Trigonal Sn3Zn2SeTe4 from first principles

Sn3Zn2SeTe4 was built from Pb3Zn2SeTe4 (R3m; itself made from PbTe by substitution) by replacing Pb by Sn.

VASP relaxed the cell in PBEsol, with PBE PAW potentials (Zn, Se, Sn_d, Te), a 500 eV cutoff, Gaussian smearing of 0.1 eV. That geometry also served for the hybrid HSE06 (VASP). A copy was also relaxed with the machine-learned potential PET-OMat-S.

Computing times, on virtual CPUs of a shared Intel Xeon server
Method | k-points | One run
PBEsol (VASP) | 9×9×9 | 2.5 min on 8 CPUs
HSE06 (VASP) | 8×8×8 | 3.4 h on 16 CPUs
PET-OMat-S | n/a | under 1 s on 1 CPU
One run is the wall time to compute the 10-atom cell from scratch, at fixed geometry with those k-points, plus any analysis of its bands, orbitals and charges, which differs between methods. HSE06 (VASP) takes its exact exchange from every second k-point along each axis.

A machine-learned potential finds that this structure, once disturbed, distorts and gains at least 93 meV per atom. HSE06 tends to make a metal's bands too wide and its moments too large, so a GGA is often nearer to measurement. The density of states is a broadened average over interpolated bands, and can be 20% or more from the value at the Fermi level itself.

Property | PBEsol | HSE06 | PET-OMat-S
Formation energy (eV/atom) | −0.262 | n/a | −0.277
Volume per atom (Å³) | 26.54 | n/a | 30.08
Density of states at E_F (states/eV per atom) | 0.16 | 0.09 | n/a

It has no band gap in PBEsol. It has none in HSE06 either.

At 0 K, PET-OMat-S finds it unstable, with imaginary vibration at the zone centre (down to 34i cm⁻¹).

The crystal is trigonal (R3m). Its primitive cell in JSON:
{"lattice_angstrom": [[-4.2146, 0.0, 0.0], [2.1073, -3.65, 0.0], [2.1073, 1.2167, 17.2517]], "species": ["Zn", "Zn", "Se", "Te", "Te", "Te", "Te", "Sn", "Sn", "Sn"], "fractional": [[0.9953, 0.4977, 0.493], [0.2085, 0.1042, 0.3127], [0.1942, 0.5971, 0.7914], [0.0007, 0.0003, 0.001], [0.3877, 0.1939, 0.5816], [0.6016, 0.8008, 0.4024], [0.8156, 0.4078, 0.2234], [0.5927, 0.2964, 0.8891], [0.7952, 0.8976, 0.6927], [0.4085, 0.7042, 0.1127]]}